Relaxed structures: RuIr

Films of RuIr with (11-20) faces were cut to different thicknesses. Each has the bulk's composition, and bare surfaces. Indices refer to the conventional cell of the ordered crystal (R-3m). On the cubic axes of the simpler crystal in which Ru and Ir aren't told apart, (11-20) is of the type {110}. The in-plane lattice was held at the bulk's, and all atoms relaxed.

The (11-20) surface of RuIr (R-3m), 9.5 Å film, relaxed in PBE (VASP):
14
Lattice="4.7068 0 0 -1.5635 4.4308 0 0 0 21.1382" pbc="T T F"
Ir 2.353 0 6.621
Ru -0.782 2.215 6.636
Ru 0 0 7.819
Ir 1.572 2.215 7.809
Ir 2.353 0 9.248
Ru -0.782 2.215 9.23
Ru 0 0 10.569
Ir 1.572 2.215 10.569
Ir 2.353 0 11.891
Ru -0.782 2.215 11.908
Ru 0 0 13.319
Ir 1.572 2.215 13.33
Ir 2.353 0 14.517
Ru -0.782 2.215 14.503
